Computed properties of BaSnHf2O6 (P4/mmm)

This crystal was built from BaSrHf2O6 (Cm; itself made from BaTiO3 by substitution) by replacing Sr by Sn.

How was it computed?
We optimised the atoms and lattice with plane-wave PBEsol in VASP, keeping the symmetry. We then ran the hybrid HSE06@PBE (GPAW) and r2SCAN (VASP) on the result. For comparison we relaxed it with the machine-learned potential SevenNet-l3i5.

Computing times, on virtual CPUs of a shared server
Method | k-points | One run
PBEsol (VASP) | 6×6×3 | not given
r2SCAN (VASP) | 6×6×3 | not given
HSE06@PBE (GPAW) | 3×3×2 | 2.9 min on 2 CPUs
SevenNet-l3i5 | n/a | under 1 s on 1 CPU
One run is the wall time to compute the 10-atom cell from scratch, at fixed geometry with those k-points, plus any analysis of its bands, orbitals and charges, which differs between methods.

A machine-learned potential finds that this structure, once disturbed, distorts and gains at least 45 meV per atom. The HSE06@PBE k-mesh misses a band edge, which was reached by a step of 0.92 eV along the PBEsol bands.

What does the calculation predict?
Band gap (eV): PBEsol gives 3.14, HSE06@PBE gives 4.33, r2SCAN gives 3.57
Formation energy (eV/atom): PBEsol gives −3.006, SevenNet-l3i5 gives −2.899
Volume per atom (Å³): PBEsol gives 14.04, SevenNet-l3i5 gives 14.53
Bulk modulus (GPa): SevenNet-l3i5 gives 161
Highest TO phonon at Γ (cm⁻¹): PBEsol gives 771, SevenNet-l3i5 gives 708

In PBEsol the gap is direct; the valence edge is mainly O p and Sn s; the conduction edge is mainly Sn p and O p.

What is known of its stability?
At 0 K, PBEsol finds it unstable, with imaginary vibration at the zone centre (down to 131i cm⁻¹).

Where are the atoms?
The crystal is tetragonal, P4/mmm (No. 123), with a = 4.126 Å, c = 8.246 Å. Its sites are O 4i (0, 1/2, 0.253), 1c (1/2, 1/2, 0), 1d (1/2, 1/2, 1/2); Sn 1b (0, 0, 1/2); Ba 1a (0, 0, 0); Hf 2h (1/2, 1/2, 0.253). Hf has 6 O at 2.03 to 2.09 Å.